Relaxed structures: PtPd2Tl

In PtPd2Tl, a fraction x of the Pt atoms was replaced by Ni. Every composition used one cell of 16 atoms with 4 of these sites, and the atoms and the lattice relaxed.

PtPd2Tl (P4/mmm), relaxed in SOGGA (VASP):
{"group": "P4/mmm", "cell": {"a": 4.05, "c": 3.907}, "sites": [["Pd", "2e", 0, 0.5, 0.5], ["Pt", "1a", 0, 0, 0], ["Tl", "1c", 0.5, 0.5, 0]]}

NiPt3Pd8Tl4 (I4/mmm), spin-polarized, relaxed in PBEsol (VASP):
{"group": "I4/mmm", "cell": {"a": 8.087, "c": 7.829}, "sites": [["Ni", "2a", 0, 0, 0], ["Pd", "16n", 0, 0.2471, 0.2468], ["Pt", "2b", 0, 0, 0.5], ["Pt", "4c", 0, 0.5, 0], ["Tl", "8h", 0.2485, 0.2485, 0]]}

NiPt3Pd8Tl4 (I4/mmm), spin-polarized, relaxed in SOGGA (VASP):
{"group": "I4/mmm", "cell": {"a": 8.042, "c": 7.811}, "sites": [["Ni", "2a", 0, 0, 0], ["Pd", "16n", 0, 0.2473, 0.2472], ["Pt", "2b", 0, 0, 0.5], ["Pt", "4c", 0, 0.5, 0], ["Tl", "8h", 0.2482, 0.2482, 0]]}

NiPtPd4Tl2 (Cmmm), spin-polarized, relaxed in r2SCAN (VASP):
{"group": "Cmmm", "cell": {"a": 7.818, "b": 8.214, "c": 4.058}, "sites": [["Ni", "2a", 0, 0, 0], ["Pd", "4e", 0.25, 0.25, 0], ["Pd", "4h", 0.2307, 0, 0.5], ["Pt", "2b", 0, 0.5, 0], ["Tl", "4j", 0, 0.2577, 0.5]]}

NiPtPd4Tl2 (Cmmm), spin-polarized, relaxed in PBEsol (VASP):
{"group": "Cmmm", "cell": {"a": 7.848, "b": 8.047, "c": 3.992}, "sites": [["Ni", "2a", 0, 0, 0], ["Pd", "4e", 0.25, 0.25, 0], ["Pd", "4h", 0.2417, 0, 0.5], ["Pt", "2b", 0, 0.5, 0], ["Tl", "4j", 0, 0.2479, 0.5]]}

NiPtPd4Tl2 (Cmmm), spin-polarized, relaxed in SOGGA (VASP):
{"group": "Cmmm", "cell": {"a": 7.827, "b": 8.002, "c": 3.972}, "sites": [["Ni", "2a", 0, 0, 0], ["Pd", "4e", 0.25, 0.25, 0], ["Pd", "4h", 0.2429, 0, 0.5], ["Pt", "2b", 0, 0.5, 0], ["Tl", "4j", 0, 0.2471, 0.5]]}

Ni3PtPd8Tl4 (I4/mmm), spin-polarized, relaxed in PBEsol (VASP):
{"group": "I4/mmm", "cell": {"a": 7.97, "c": 7.805}, "sites": [["Ni", "2a", 0, 0, 0], ["Ni", "4c", 0, 0.5, 0], ["Pd", "16n", 0, 0.2528, 0.2457], ["Pt", "2b", 0, 0, 0.5], ["Tl", "8h", 0.249, 0.249, 0]]}

Ni3PtPd8Tl4 (I4/mmm), spin-polarized, relaxed in SOGGA (VASP):
{"group": "I4/mmm", "cell": {"a": 7.928, "c": 7.784}, "sites": [["Ni", "2a", 0, 0, 0], ["Ni", "4c", 0, 0.5, 0], ["Pd", "16n", 0, 0.2526, 0.2462], ["Pt", "2b", 0, 0, 0.5], ["Tl", "8h", 0.2487, 0.2487, 0]]}

NiPd2Tl (P4/mmm), spin-polarized, relaxed in r2SCAN (VASP):
{"group": "P4/mmm", "cell": {"a": 4.013, "c": 3.886}, "sites": [["Ni", "1a", 0, 0, 0], ["Pd", "2e", 0, 0.5, 0.5], ["Tl", "1c", 0.5, 0.5, 0]]}

NiPd2Tl (P4/mmm), spin-polarized, relaxed in PBEsol (VASP):
{"group": "P4/mmm", "cell": {"a": 3.955, "c": 3.887}, "sites": [["Ni", "1a", 0, 0, 0], ["Pd", "2e", 0, 0.5, 0.5], ["Tl", "1c", 0.5, 0.5, 0]]}

NiPd2Tl (P4/mmm), spin-polarized, relaxed in SOGGA (VASP):
{"group": "P4/mmm", "cell": {"a": 3.936, "c": 3.875}, "sites": [["Ni", "1a", 0, 0, 0], ["Pd", "2e", 0, 0.5, 0.5], ["Tl", "1c", 0.5, 0.5, 0]]}
